Relaxed structures: SnAs

The amount of Sb in SnAs was varied, by putting it in place of one As atom in cells of 54, 32 and 16 atoms. In each cell the atoms and the lattice relaxed.

Sb substituting for As in SnAs (Fm-3m), 3.7% Sb, relaxed in r2SCAN (our DFT code):
{"group": "Fm-3m", "cell": {"a": 17.304}, "sites": [["As", "24e", 0, 0, 0.3343], ["As", "32f", 0.1667, 0.1667, 0.3333], ["As", "48h", 0, 0.1671, 0.1671], ["Sb", "4a", 0, 0, 0], ["Sn", "4b", 0, 0, 0.5], ["Sn", "24e", 0, 0, 0.1722], ["Sn", "32f", 0.1666, 0.1666, 0.1666], ["Sn", "48i", 0, 0.1672, 0.3328]]}

Sb substituting for As in SnAs (Fm-3m), 3.7% Sb, relaxed in PBEsol (our DFT code):
{"group": "Fm-3m", "cell": {"a": 17.19}, "sites": [["As", "24e", 0, 0, 0.3348], ["As", "32f", 0.1667, 0.1667, 0.3333], ["As", "48h", 0, 0.1669, 0.1669], ["Sb", "4a", 0, 0, 0], ["Sn", "4b", 0, 0, 0.5], ["Sn", "24e", 0, 0, 0.1724], ["Sn", "32f", 0.1667, 0.1667, 0.1667], ["Sn", "48i", 0, 0.1672, 0.3328]]}

Sb substituting for As in SnAs (Fm-3m), 3.7% Sb, relaxed in PBE (CP2K):
{"group": "Fm-3m", "cell": {"a": 17.554}, "sites": [["As", "24e", 0, 0, 0.3346], ["As", "32f", 0.1667, 0.1667, 0.3333], ["As", "48h", 0, 0.1669, 0.1669], ["Sb", "4a", 0, 0, 0], ["Sn", "4b", 0, 0, 0.5], ["Sn", "24e", 0, 0, 0.1724], ["Sn", "32f", 0.1666, 0.1666, 0.1666], ["Sn", "48i", 0, 0.1673, 0.3327]]}

Sb substituting for As in SnAs (Fm-3m), 6.25% Sb, relaxed in r2SCAN (our DFT code):
{"group": "Im-3m", "cell": {"a": 11.558}, "sites": [["As", "6b", 0, 0, 0.5], ["As", "24h", 0, 0.2509, 0.2509], ["Sb", "2a", 0, 0, 0], ["Sn", "8c", 0.25, 0.25, 0.25], ["Sn", "12d", 0, 0.25, 0.5], ["Sn", "12e", 0, 0, 0.2572]]}

Sb substituting for As in SnAs (Fm-3m), 6.25% Sb, relaxed in PBEsol (our DFT code):
{"group": "Im-3m", "cell": {"a": 11.483}, "sites": [["As", "6b", 0, 0, 0.5], ["As", "24h", 0, 0.2507, 0.2507], ["Sb", "2a", 0, 0, 0], ["Sn", "8c", 0.25, 0.25, 0.25], ["Sn", "12d", 0, 0.25, 0.5], ["Sn", "12e", 0, 0, 0.2574]]}

Sb substituting for As in SnAs (Fm-3m), 6.25% Sb, relaxed in PBE (CP2K):
{"group": "Im-3m", "cell": {"a": 11.724}, "sites": [["As", "6b", 0, 0, 0.5], ["As", "24h", 0, 0.2507, 0.2507], ["Sb", "2a", 0, 0, 0], ["Sn", "8c", 0.25, 0.25, 0.25], ["Sn", "12d", 0, 0.25, 0.5], ["Sn", "12e", 0, 0, 0.2574]]}

Sb substituting for As in SnAs (Fm-3m), 12.5% Sb, relaxed in r2SCAN (our DFT code):
{"group": "Fm-3m", "cell": {"a": 11.607}, "sites": [["As", "4b", 0, 0, 0.5], ["As", "24d", 0, 0.25, 0.25], ["Sb", "4a", 0, 0, 0], ["Sn", "8c", 0.25, 0.25, 0.25], ["Sn", "24e", 0, 0, 0.255]]}

Sb substituting for As in SnAs (Fm-3m), 12.5% Sb, relaxed in PBEsol (our DFT code):
{"group": "Fm-3m", "cell": {"a": 11.529}, "sites": [["As", "4b", 0, 0, 0.5], ["As", "24d", 0, 0.25, 0.25], ["Sb", "4a", 0, 0, 0], ["Sn", "8c", 0.25, 0.25, 0.25], ["Sn", "24e", 0, 0, 0.2552]]}

Sb substituting for As in SnAs (Fm-3m), 12.5% Sb, relaxed in PBE (GPAW):
{"group": "Fm-3m", "cell": {"a": 11.702}, "sites": [["As", "4b", 0, 0, 0.5], ["As", "24d", 0, 0.25, 0.25], ["Sb", "4a", 0, 0, 0], ["Sn", "8c", 0.25, 0.25, 0.25], ["Sn", "24e", 0, 0, 0.2551]]}
